Monoclinic Mn3CrCo4Ge4 from first principles

This crystal was built from MnCoGe (P63/mmc) by replacing 25% of the Mn by Cr in an ordered pattern.

VASP relaxed the cell in r2SCAN, with PBE PAW potentials (Cr, Mn_pv, Co, Ge_d), a 500 eV cutoff, Gaussian smearing of 0.1 eV. A copy was also relaxed with PBEsol (Quantum ESPRESSO) and the machine-learned potential PET-OMat-S.

Computing times, on virtual CPUs of a shared Intel Xeon server
Method | k-points | One run
r2SCAN (VASP) | 9×9×9 | not given
PBEsol (Quantum ESPRESSO) | 9×9×9 | 17 min on 16 CPUs
PET-OMat-S | n/a | under 1 s on 1 CPU
One run is the wall time to compute the 12-atom cell from scratch, at fixed geometry with those k-points, plus any analysis of its bands, orbitals and charges, which differs between methods.

r2SCAN tends to overstate a metal's moments. The formation energy's elemental references include antiferromagnetic fcc Mn. The density of states is a broadened average over interpolated bands, and can be 20% or more from the value at the Fermi level itself. The spins were started parallel, and another order may lie lower.

The crystal is monoclinic, C2/m (No. 12), with a = 12.782 Å, b = 4.055 Å, c = 7.034 Å, β = 123.2°. Its sites are Cr 2a (0, 0, 0); Mn 2d (0, 1/2, 1/2), 4i (0.2509, 0, 0.254); Co 4i (0.1251, 0, 0.460), 4i (0.3685, 0, 0.036); Ge 4i (0.6214, 0, 0.286), 4i (0.1225, 0, 0.791).

Property | r2SCAN | PBEsol | PET-OMat-S
Formation energy (eV/atom) | −0.174 | −0.188 | −0.181
Spin moment per atom (μB) | 1.37 | 0.92 | n/a
Volume per atom (Å³) | 12.72 | 11.77 | 12.31
Bulk modulus (GPa) | n/a | n/a | 148
Density of states within 0.4 eV of E_F (states/eV per atom) | 0.49 | 0.81 | n/a

It has no band gap in r2SCAN.

At 0 K, PET-OMat-S finds no imaginary vibration in a supercell of 24 atoms.